Au5SiP (P4/mmm)

Au5SiP was derived from Ni5SiP (P4/mmm) by replacing Ni by Au.

The geometry is from r2SCAN (our DFT code, 500 eV cutoff) under symmetry constraints. Values from PBEsol (our DFT code) and the machine-learned potential MACE-MPA-0 follow a separate relaxation.

Computing times, on virtual CPUs of a shared AMD EPYC server
Method | k-points | One run
r2SCAN (our DFT code) | 11×11×6 | 57 s on 1 CPU
r2SCAN (VASP) | 11×11×6 | not given
PBEsol (our DFT code) | 11×11×6 | 43 s on 1 CPU
r2SCAN+rVV10 (our DFT code) | 11×11×6 | 41 s on 1 CPU
rMS-RPBEl (VASP) | 11×11×6 | not given
HSE06 (our DFT code) | 9×9×5 | 44 s on 8 CPUs
HSEsol (our DFT code) | 9×9×5 | 54 s on 8 CPUs
MACE-MPA-0 | n/a | under 1 s on 1 CPU
One run is the wall time to compute the 7-atom cell from scratch, at fixed geometry with those k-points, plus any analysis of its bands, orbitals and charges, which differs between methods.

A machine-learned potential finds that this structure, once disturbed, distorts and gains at least 117 meV per atom. The formation energy's elemental references include orthorhombic P. The density of states is a broadened average over interpolated bands, and can be 20% or more from the value at the Fermi level itself.

The crystal is tetragonal (P4/mmm). Its primitive cell in JSON:
{"lattice_angstrom": [[4.2621, 0.0, 0.0], [0.0, 4.2621, 0.0], [0.0, 0.0, 6.8477]], "species": ["Si", "P", "Au", "Au", "Au", "Au", "Au"], "fractional": [[0.5, 0.5, 0.0], [0.0, 0.0, 0.5], [0.0, 0.0, 0.0], [0.0, 0.5, 0.277], [0.0, 0.5, 0.723], [0.5, 0.0, 0.277], [0.5, 0.0, 0.723]]}

At 0 K, PBEsol finds no imaginary vibration at the zone centre, though MACE-MPA-0 finds it unstable, with imaginary vibration at the zone centre (down to 111i cm⁻¹). In r2SCAN it is unstable against its elements.

Formation energy (eV/atom): r2SCAN gives 0.251, PBEsol gives 0.151, MACE-MPA-0 gives 0.210
Volume per atom (Å³): r2SCAN gives 17.77, PBEsol gives 17.27, MACE-MPA-0 gives 18.21
Bulk modulus (GPa): PBEsol gives 138
Density of states at E_F (states/eV per atom): r2SCAN gives 0.30, PBEsol gives 0.29
Shear modulus (GPa): PBEsol gives 23

It has no band gap in r2SCAN. It has none in HSE06 or HSEsol either.